Computed properties of HfZr2NbO8 (R-3m)

This crystal was derived from HfZr2TiO8 (R-3m; itself made from ZrO2 by substitution) by replacing Ti by Nb.

Structure relaxed by PBEsol in the program VASP. Relaxed separately: the machine-learned potential MACE-MPA-0.

Computing times, on virtual CPUs of a shared server
Method | k-points | One run
PBEsol (VASP) | 10×10×10 | 4.3 min on 4 CPUs
MACE-MPA-0 | n/a | 1.1 s on 1 CPU
One run is the wall time to compute the 12-atom cell from scratch, at fixed geometry with those k-points, plus any analysis of its bands, orbitals and charges, which differs between methods.

A machine-learned potential finds that this structure, once disturbed, distorts and gains at least 26 meV per atom. The density of states is a broadened average over interpolated bands, and can be 20% or more from the value at the Fermi level itself. The orbitals' densities at the program's own Fermi level add up to more than the PBEsol density of states. Two such values in three are over 10% too low, and some by half.

data_HfZr2NbO8
_symmetry_space_group_name_H-M 'R-3m'
_symmetry_Int_Tables_number 166
_cell_length_a 3.555
_cell_length_b 3.555
_cell_length_c 34.808
_cell_angle_alpha 90
_cell_angle_beta 90
_cell_angle_gamma 120
loop_
_atom_site_label
_atom_site_fract_x
_atom_site_fract_y
_atom_site_fract_z
O1 0 0 0.3143
O2 0 0 0.0612
O3 0 0 0.4375
O4 0 0 0.1874
Nb1 0 0 0
Zr1 0 0 0.2506
Hf1 0 0 0.5

At 0 K, MACE-MPA-0 finds it unstable, with imaginary vibration in a supercell of 48 atoms (down to 197i cm⁻¹).

Property | Method and value
Formation energy (eV/atom) | PBEsol gives −3.268, MACE-MPA-0 gives −3.259
Volume per atom (Å³) | PBEsol gives 10.58, MACE-MPA-0 gives 11.06
Bulk modulus (GPa) | MACE-MPA-0 gives 252
Density of states within 0.4 eV of E_F (states/eV per atom) | PBEsol gives 0.32

It has no band gap in PBEsol, and the states at the Fermi level are mainly Nb d.